Magnetic moments of Tb2CoAl (P63cm)

The starting structure is that of Ce2RuAl (P63cm), with Ce replaced by Tb, and Ru replaced by Co.

VASP relaxed the atoms and the lattice in PBE, with PBE PAW potentials (Al, Co, Tb_3), a 520 eV cutoff, Gaussian smearing of 0.1 eV and 4×4×3 k-points along the computed cell's own vectors. The spins are collinear and spin–orbit coupling is left out, so no moment has an orbital part. An atom's moment is the part within a sphere round it, so the atoms' moments needn't add up to the cell's.

Computing times, on virtual CPUs of a shared server
Method | k-points | Work | Runs | Total CPU time
PBE (VASP) | 4×4×3 | 1 cell of 24 atoms, relaxed | 5 | 3.9 h
A total includes any relaxation, mostly from another method's geometry, and further runs for band edges, spin states, other properties or references, whose cells and meshes can differ.

The 4f electrons of Tb are frozen in the core, as in Tb³⁺, so no computed moment includes theirs. By Hund's rules the free ion has 9 μB, from spin and orbit together, and a crystal's field can lower that. The PBE formation energy is against the pure elements, each relaxed by the same method, and has no fitted corrections. In a test on known compounds, such values lay typically 0.05 eV per atom from measured enthalpies, and over 0.18 in one case of ten. It doesn't show whether the crystal is stable against other compounds.

Property | Method and value
Net spin moment of the 24-atom cell, without the 4f electrons of Tb | PBE gives 0.00 μB
Formation energy | PBE gives −0.314 eV/atom
Volume | PBE gives 21.21 Å³ per atom

In PBE the state given has no atom with a moment of 0.1 μB or more, and no gap or one of under 0.1 eV. Its spins started with sizes of 2.5 μB on Co. The crystal was first relaxed from a start with parallel spins, and two other patterns of signs were then tried at that geometry. Both ended with much the same moments as the first. An order that wasn't tried may lie lower. The relaxation kept the symmetry of the atoms and their starting spins. Any distortions of under 0.02 Å were then averaged out.

The crystal is hexagonal, P63cm (No. 185), with a = 7.609 Å, c = 10.154 Å. These and the sites are of the conventional cell, and the computed one has 24 atoms.

Element | Site | Position | Spin moment in PBE, without the 4f electrons of Tb (μB)
Al | 4b | 1/3, 2/3, 0.2798 | 0.00
Al | 2a | 0, 0, 0.4246 | 0.00
Co | 6c | 0, 0.3269, 0.3361 | 0.00
Tb | 6c | 0, 0.5996, 0.4858 | 0.00
Tb | 6c | 0, 0.7368, 0.1883 | 0.00